BiCrBr6 (C2)

The starting structure is a calculated one from the Open Quantum Materials Database.

How was it computed?
The geometry is from r2SCAN+rVV10 (our DFT code, 500 eV cutoff) under symmetry constraints. Single-point runs followed with the hybrid HSE06 (our DFT code). Values from rVV10 (our DFT code) follow a separate relaxation.

Computing times, on virtual CPUs of a shared AMD EPYC server
Method | k-points | One run
r2SCAN+rVV10 (our DFT code) | 5×5×4 | 99 s on 2 CPUs
r2SCAN+rVV10 (VASP) | 5×5×4 | not given
rVV10 (our DFT code) | 5×5×4 | 1.7 min on 1 CPU
LAK (VASP) | 5×5×4 | not given
MGGAC (VASP) | 5×5×4 | not given
HSE06 (our DFT code) | 3×3×3 | 96 s on 2 CPUs
DD-RSH-CAM (VASP) | 3×3×3 | not given
PBEsol+DMFT (w2dynamics) | 6×6×6 | not given
One run is the wall time to compute the 8-atom cell from scratch, at fixed geometry with those k-points, plus any analysis of its bands, orbitals and charges, which differs between methods. One run of DD-RSH-CAM (VASP) leaves out the run for its permittivity. Semilocal runs correct the energies, forces and stresses of HSE06 (our DFT code) for a coarse k-mesh, and a single run's time leaves them out. DMFT's k-points and times are for primitive cells, which can have fewer atoms, and one run covers its bands and all the iterations of its loop.

Spin-orbit coupling is left out of the properties listed below, though the crystal holds Bi. The formation energy's elemental references include the Br2 molecule. The HSE06 k-mesh is coarse, which can put its gap about 0.05 eV off. Bulk BiCrBr6 was computed with parallel spins. At its relaxed geometry under rVV10, the lower of two antiparallel starts ends within 15 meV per magnetic atom, so the true order is left open.

Where are the atoms?
The crystal is monoclinic (C2). Its primitive cell in POSCAR format:
BiCrBr6
1.0
3.3998 -5.9104 0.0242
3.3998 5.9104 0.0242
-2.2898 0 6.1771
Cr Br Bi
1 6 1
Direct
0.6672 0.3328 0
0.8924 0.5512 0.7627
0.4488 0.1076 0.2373
0.0453 0.4175 0.2478
0.5825 0.9547 0.7522
0.7414 0.7075 0.2448
0.2925 0.2586 0.7552
0.9994 0.0006 0

What is known of its stability?
At 0 K, rVV10 finds no imaginary vibration at the zone centre.

What does the calculation predict?
Property | Method and value
Band gap (eV) | r2SCAN+rVV10 gives 1.72, HSE06 gives 2.53, rVV10 gives 1.27
Formation energy (eV/atom) | r2SCAN+rVV10 gives −1.159, rVV10 gives −1.029
Spin moment per atom (μB) | r2SCAN+rVV10 gives 0.38, HSE06 gives 0.38, rVV10 gives 0.38
Volume per atom (Å³) | r2SCAN+rVV10 gives 31.11, rVV10 gives 31.48

In r2SCAN+rVV10 the valence edge is mainly Br p; the conduction edge is mainly Cr d and Br p. The hybrid DD-RSH-CAM in the program VASP disagrees on the band gap, giving 3.53 eV. Dynamical mean-field theory (PBEsol+DMFT in w2dynamics; U = 5.7 eV and J = 0.7 eV on Cr d; a static U of 3 eV on Br p) describes the paramagnet at 600 K. Such results depend on U and J, and a gap is typically 0.6 eV off. The paramagnet is an insulator, whose states are 51% Cr d just below the gap and 60% just above. It has a gap of about 1.6 eV and unscreened d moments of up to 3.1 μB.